Relaxed structures: Pd6Au3In2Sb

Films of Pd6Au3In2Sb with (001) faces were cut to different thicknesses. Each has the bulk's composition, and bare surfaces. Indices refer to the conventional cell of the ordered crystal (Immm). The in-plane lattice was held at the bulk's, and all atoms relaxed.

Pd6Au3In2Sb (Immm), relaxed in PBEsol (Quantum ESPRESSO):
{"group": "Immm", "cell": {"a": 4.311, "b": 7.121, "c": 12.862}, "sites": [["Au", "2b", 0, 0.5, 0.5], ["Au", "4j", 0, 0.5, 0.1804], ["In", "4i", 0, 0, 0.1622], ["Pd", "4g", 0, 0.2657, 0], ["Pd", "8l", 0, 0.2404, 0.3383], ["Sb", "2c", 0, 0, 0.5]]}

The (001) surface of Pd6Au3In2Sb (Immm), 6.4 Å film, relaxed in r2SCAN (VASP):
12
Lattice="7.1912 0 0 0 4.3528 0 0 0 17.6666" pbc="T T F"
Au 0 2.176 6.487
In 3.596 2.176 6.694
Pd 1.788 0 6.83
Pd 5.403 0 6.83
Sb 0 0 8.833
Au 3.596 0 8.833
Pd 1.682 2.176 8.833
Pd 5.509 2.176 8.833
Pd 1.788 0 10.837
Pd 5.403 0 10.837
In 3.596 2.176 10.973
Au 0 2.176 11.18

The (001) surface of Pd6Au3In2Sb (Immm), 6.4 Å film, relaxed in PBEsol (Quantum ESPRESSO):
12
Lattice="7.1215 0 0 0 4.3114 0 0 0 17.6666" pbc="T T F"
Au 0 2.156 6.539
In 3.561 2.156 6.692
Pd 1.776 0 6.833
Pd 5.345 0 6.833
Sb 0 0 8.833
Au 3.561 0 8.833
Pd 1.7 2.156 8.833
Pd 5.421 2.156 8.833
Pd 1.776 0 10.833
Pd 5.345 0 10.833
In 3.561 2.156 10.974
Au 0 2.156 11.127

The (001) surface of Pd6Au3In2Sb (Immm), 12.9 Å film, relaxed in r2SCAN (VASP):
24
Lattice="7.1912 0 0 0 4.3528 0 0 0 24.1015" pbc="T T F"
Au 0 2.176 6.49
In 3.596 2.176 6.655
Pd 1.845 0 6.781
Pd 5.347 0 6.781
Sb 0 0 8.678
Au 3.596 0 8.867
Pd 1.674 2.176 8.883
Pd 5.517 2.176 8.883
Pd 1.655 0 10.864
Pd 5.536 0 10.864
In 3.596 2.176 10.92
Au 0 2.176 11.242
Au 3.596 0 12.859
In 0 0 13.182
Pd 1.94 2.176 13.238
Pd 5.251 2.176 13.238
Pd 1.921 0 15.218
Pd 5.27 0 15.218
Au 0 2.176 15.234
Sb 3.596 2.176 15.424
Pd 1.751 2.176 17.32
Pd 5.44 2.176 17.32
In 0 0 17.447
Au 3.596 0 17.611

The (001) surface of Pd6Au3In2Sb (Immm), 12.9 Å film, relaxed in PBEsol (Quantum ESPRESSO):
24
Lattice="7.1215 0 0 0 4.3114 0 0 0 24.1015" pbc="T T F"
Au 0 2.156 6.57
In 3.561 2.156 6.681
Pd 1.828 0 6.818
Pd 5.294 0 6.818
Sb 0 0 8.723
Au 3.561 0 8.89
Pd 1.687 2.156 8.906
Pd 5.435 2.156 8.906
Pd 1.669 0 10.899
Pd 5.453 0 10.899
In 3.561 2.156 10.943
Au 0 2.156 11.191
Au 3.561 0 12.911
In 0 0 13.158
Pd 1.892 2.156 13.202
Pd 5.23 2.156 13.202
Pd 1.874 0 15.195
Pd 5.247 0 15.195
Au 0 2.156 15.211
Sb 3.561 2.156 15.379
Pd 1.733 2.156 17.283
Pd 5.389 2.156 17.283
In 0 0 17.421
Au 3.561 0 17.532

The (001) surface of Pd6Au3In2Sb (Immm), 19.3 Å film, relaxed in r2SCAN (VASP):
36
Lattice="7.1912 0 0 0 4.3528 0 0 0 30.5365" pbc="T T F"
Au 0 2.176 6.44
In 3.596 2.176 6.602
Pd 1.834 0 6.749
Pd 5.357 0 6.749
Sb 0 0 8.669
Au 3.596 0 8.827
Pd 1.68 2.176 8.827
Pd 5.511 2.176 8.827
Pd 1.675 0 10.839
Pd 5.516 0 10.839
In 3.596 2.176 10.888
Au 0 2.176 11.176
Au 3.596 0 12.862
In 0 0 13.166
Pd 1.896 2.176 13.193
Pd 5.295 2.176 13.193
Pd 1.92 0 15.268
Pd 5.271 0 15.268
Au 0 2.176 15.268
Sb 3.596 2.176 15.268
Pd 1.896 2.176 17.343
Pd 5.295 2.176 17.343
In 0 0 17.37
Au 3.596 0 17.675
Au 0 2.176 19.36
In 3.596 2.176 19.648
Pd 1.675 0 19.697
Pd 5.516 0 19.697
Au 3.596 0 21.71
Pd 1.68 2.176 21.71
Pd 5.511 2.176 21.71
Sb 0 0 21.867
Pd 1.834 0 23.787
Pd 5.357 0 23.787
In 3.596 2.176 23.934
Au 0 2.176 24.096

The (001) surface of Pd6Au3In2Sb (Immm), 19.3 Å film, relaxed in PBEsol (Quantum ESPRESSO):
36
Lattice="7.1215 0 0 0 4.3114 0 0 0 30.5365" pbc="T T F"
Au 0 2.156 6.556
In 3.561 2.156 6.679
Pd 1.819 0 6.824
Pd 5.303 0 6.824
Sb 0 0 8.746
Au 3.561 0 8.889
Pd 1.692 2.156 8.889
Pd 5.429 2.156 8.889
Pd 1.684 0 10.906
Pd 5.438 0 10.906
In 3.561 2.156 10.946
Au 0 2.156 11.167
Au 3.561 0 12.938
In 0 0 13.176
Pd 1.854 2.156 13.196
Pd 5.268 2.156 13.196
Pd 1.879 0 15.268
Pd 5.242 0 15.268
Au 0 2.156 15.268
Sb 3.561 2.156 15.268
Pd 1.854 2.156 17.34
Pd 5.268 2.156 17.34
In 0 0 17.36
Au 3.561 0 17.599
Au 0 2.156 19.37
Pd 1.684 0 19.63
Pd 5.438 0 19.63
In 3.561 2.156 19.59
Au 3.561 0 21.648
Pd 1.692 2.156 21.648
Pd 5.429 2.156 21.648
Sb 0 0 21.79
Pd 1.819 0 23.713
Pd 5.303 0 23.713
In 3.561 2.156 23.857
Au 0 2.156 23.981
